Relaxed structures: CuMgSe2

A uniaxial stress strained CuMgSe2 along [0001]. Positive strain is tensile. Indices refer to the conventional cell of the ordered crystal (R3m). On the cubic axes of the simpler crystal in which Cu and Mg aren't told apart, [0001] is of the type <111>. The atoms and the rest of the lattice relaxed, so that the only stress is the imposed one.

CuMgSe2 (R3m), relaxed in PBEsol (VASP):
{"group": "R3m", "cell": {"a": 3.984, "c": 19.92}, "sites": [["Cu", "3a", 0, 0, 0.9982], ["Mg", "3a", 0, 0, 0.502], ["Se", "3a", 0, 0, 0.118], ["Se", "3a", 0, 0, 0.6318]]}

CuMgSe2 (R3m), relaxed in RPBE (SIESTA):
{"group": "R3m", "cell": {"a": 4.165, "c": 20.504}, "sites": [["Cu", "3a", 0, 0, 0.0014], ["Mg", "3a", 0, 0, 0.4997], ["Se", "3a", 0, 0, 0.3699], ["Se", "3a", 0, 0, 0.879]]}

CuMgSe2 (R3m), -2% uniaxial strain along [0001], relaxed in PBEsol (VASP):
{"group": "R3m", "cell": {"a": 4.014, "c": 19.521}, "sites": [["Cu", "3a", 0, 0, 0.9969], ["Mg", "3a", 0, 0, 0.5013], ["Se", "3a", 0, 0, 0.1189], ["Se", "3a", 0, 0, 0.6329]]}

CuMgSe2 (R3m), -2% uniaxial strain along [0001], relaxed in RPBE (SIESTA):
{"group": "R3m", "cell": {"a": 4.192, "c": 20.096}, "sites": [["Cu", "3a", 0, 0, 0.9973], ["Mg", "3a", 0, 0, 0.4997], ["Se", "3a", 0, 0, 0.1218], ["Se", "3a", 0, 0, 0.6313]]}

CuMgSe2 (R3m), -1% uniaxial strain along [0001], relaxed in PBEsol (VASP):
{"group": "R3m", "cell": {"a": 3.999, "c": 19.72}, "sites": [["Cu", "3a", 0, 0, 0.9976], ["Mg", "3a", 0, 0, 0.5017], ["Se", "3a", 0, 0, 0.1185], ["Se", "3a", 0, 0, 0.6323]]}

CuMgSe2 (R3m), -1% uniaxial strain along [0001], relaxed in RPBE (SIESTA):
{"group": "R3m", "cell": {"a": 4.178, "c": 20.301}, "sites": [["Cu", "3a", 0, 0, 0.998], ["Mg", "3a", 0, 0, 0.5], ["Se", "3a", 0, 0, 0.1214], ["Se", "3a", 0, 0, 0.6307]]}

CuMgSe2 (R3m), +1% uniaxial strain along [0001], relaxed in PBEsol (VASP):
{"group": "R3m", "cell": {"a": 3.97, "c": 20.119}, "sites": [["Cu", "3a", 0, 0, 0.0011], ["Mg", "3a", 0, 0, 0.4977], ["Se", "3a", 0, 0, 0.3688], ["Se", "3a", 0, 0, 0.8824]]}

CuMgSe2 (R3m), +1% uniaxial strain along [0001], relaxed in RPBE (SIESTA):
{"group": "R3m", "cell": {"a": 4.151, "c": 20.711}, "sites": [["Cu", "3a", 0, 0, 0.9992], ["Mg", "3a", 0, 0, 0.5006], ["Se", "3a", 0, 0, 0.1207], ["Se", "3a", 0, 0, 0.6296]]}

CuMgSe2 (R3m), +2% uniaxial strain along [0001], relaxed in PBEsol (VASP):
{"group": "R3m", "cell": {"a": 3.956, "c": 20.318}, "sites": [["Cu", "3a", 0, 0, 0.9994], ["Mg", "3a", 0, 0, 0.5026], ["Se", "3a", 0, 0, 0.1172], ["Se", "3a", 0, 0, 0.6308]]}

CuMgSe2 (R3m), +2% uniaxial strain along [0001], relaxed in RPBE (SIESTA):
{"group": "R3m", "cell": {"a": 4.139, "c": 20.916}, "sites": [["Cu", "3a", 0, 0, 0.9997], ["Mg", "3a", 0, 0, 0.5008], ["Se", "3a", 0, 0, 0.1203], ["Se", "3a", 0, 0, 0.6291]]}

CuMgSe2 (R3m), +2% uniaxial strain along [0001], other dimensions held, relaxed in PBEsol (VASP):
{"group": "R3m", "cell": {"a": 3.984, "c": 20.318}, "sites": [["Cu", "3a", 0, 0, 0.9992], ["Mg", "3a", 0, 0, 0.5023], ["Se", "3a", 0, 0, 0.1175], ["Se", "3a", 0, 0, 0.631]]}

CuMgSe2 (R3m), +2% uniaxial strain along [0001], other dimensions held, relaxed in RPBE (SIESTA):
{"group": "R3m", "cell": {"a": 4.165, "c": 20.916}, "sites": [["Cu", "3a", 0, 0, 0.9995], ["Mg", "3a", 0, 0, 0.5005], ["Se", "3a", 0, 0, 0.1206], ["Se", "3a", 0, 0, 0.6293]]}
